Computed properties of Zr2WAu (P4/mmm)

This crystal was modelled from Zr2MoAu (P4/mmm) by replacing Mo by W.

We optimised the atoms and lattice with plane-wave r2SCAN in VASP, keeping the symmetry. We then ran the hybrid HSE06 (VASP) and RPA@r2SCAN (VASP) on the result. For comparison we relaxed it with PBEsol (VASP).

Computing times, on virtual CPUs of a shared Intel Xeon server
Method | k-points | One run
r2SCAN (VASP) | 10×10×5 | not given
r2SCAN (GPAW) | 10×10×5 | 4 min on 2 CPUs
PBEsol (VASP) | 10×10×5 | not given
SCAN (GPAW) | 10×10×5 | 2.9 min on 2 CPUs
HSE06 (VASP) | 10×10×6 | not given
M06-SX (VASP) | 10×10×6 | not given
RPA@r2SCAN (VASP) | n/a | not given
One run is the wall time to compute the 4-atom cell from scratch, at fixed geometry with those k-points, plus any analysis of its bands, orbitals and charges, which differs between methods. HSE06 (VASP) takes its exact exchange from every second k-point along each axis. M06-SX (VASP) takes its exact exchange from every second k-point along each axis. The RPA's time for a cell covers about twenty starts of its program, on the primitive cell and several k-meshes, which count as one run.

The RPA's numerical error is about 5 meV per atom in a crystal with a clear gap and 15 in one without, or at times three times that, so it doesn't resolve smaller differences. The Fermi velocity is from interpolated bands, which at times puts it 10 to 20% too low. HSE06 tends to make a metal's bands too wide and its moments too large, so a GGA is often nearer to measurement. The density of states is a broadened average over interpolated bands, and can be 20% or more from the value at the Fermi level itself.

The crystal is tetragonal (P4/mmm). Its primitive cell in extended XYZ format, in Å:
4
Lattice="3.4028 0 0 0 3.4028 0 0 0 6.6697" pbc="T T T"
Zr 0 0 1.57
Zr 0 0 5.1
W 1.701 1.701 0
Au 1.701 1.701 3.335

At 0 K, PBEsol finds no imaginary vibration at the zone centre.

Property | Method and value
Formation energy (eV/atom) | r2SCAN gives −0.274, PBEsol gives −0.274, RPA@r2SCAN gives −0.218
Volume per atom (Å³) | r2SCAN gives 19.31, PBEsol gives 18.77
Bulk modulus (GPa) | r2SCAN gives 153, PBEsol gives 159
Density of states at E_F (states/eV per atom) | r2SCAN gives 0.73, HSE06 gives 0.54, PBEsol gives 0.77
Shear modulus (GPa) | r2SCAN gives 45, PBEsol gives 49
Debye temperature from elasticity (K) | r2SCAN gives 241, PBEsol gives 251
Highest phonon at Γ (cm⁻¹) | PBEsol gives 231
Mean Fermi velocity (10⁵ m/s) | r2SCAN gives 4.4, HSE06 gives 6.0, PBEsol gives 4.2

It has no band gap in r2SCAN, and the states at the Fermi level are mainly Zr d and W d. It has none in HSE06 or M06-SX either. The force field EAM has no result, as it relaxes the crystal to another structure.